Relaxed structures: Si3N4

In Si3N4, one N atom in 16 (site 2 of 2) was replaced by C, O or Se. All runs used one cell of 28 atoms, in which the atoms and the lattice relaxed.

C substituting for N (site 2 of 2) in Si3N4 (P63/m), 1 in 16, spin-polarized, relaxed in PBE (VASP):
{"group": "P-6", "cell": {"a": 7.723, "c": 5.84}, "sites": [["C", "1a", 0, 0, 0], ["N", "1b", 0, 0, 0.5], ["N", "2i", "2/3", "1/3", 0.25], ["N", "3j", 0.0058, 0.6302, 0], ["N", "3k", 0.3643, 0.3636, 0.5], ["N", "6l", 0.038, 0.3411, 0.2526], ["Si", "3j", 0.1097, 0.2711, 0], ["Si", "3k", 0.1046, 0.2619, 0.5], ["Si", "6l", 0.51, 0.4364, 0.2508]]}

O substituting for N (site 2 of 2) in Si3N4 (P63/m), 1 in 16, relaxed in PBE (VASP):
{"group": "P-6", "cell": {"a": 7.62, "c": 5.961}, "sites": [["N", "1b", 0, 0, 0.5], ["N", "2i", "2/3", "1/3", 0.249], ["N", "3j", 0.0024, 0.6348, 0], ["N", "3k", 0.0041, 0.6325, 0.5], ["N", "6l", 0.0341, 0.3338, 0.2498], ["O", "1a", 0, 0, 0], ["Si", "3j", 0.107, 0.2733, 0], ["Si", "3k", 0.1047, 0.2623, 0.5], ["Si", "6l", 0.5082, 0.4359, 0.2504]]}

Se substituting for N (site 2 of 2) in Si3N4 (P63/m), 1 in 16, relaxed in PBE (VASP):
{"group": "P-6", "cell": {"a": 7.821, "c": 5.92}, "sites": [["N", "1b", 0, 0, 0.5], ["N", "2i", "2/3", "1/3", 0.255], ["N", "3j", 0.3796, 0.371, 0], ["N", "3k", 0.3596, 0.348, 0.5], ["N", "6l", 0.0492, 0.3601, 0.2611], ["Se", "1a", 0, 0, 0], ["Si", "3j", 0.1417, 0.3383, 0], ["Si", "3k", 0.1029, 0.2597, 0.5], ["Si", "6l", 0.5082, 0.4305, 0.2564]]}
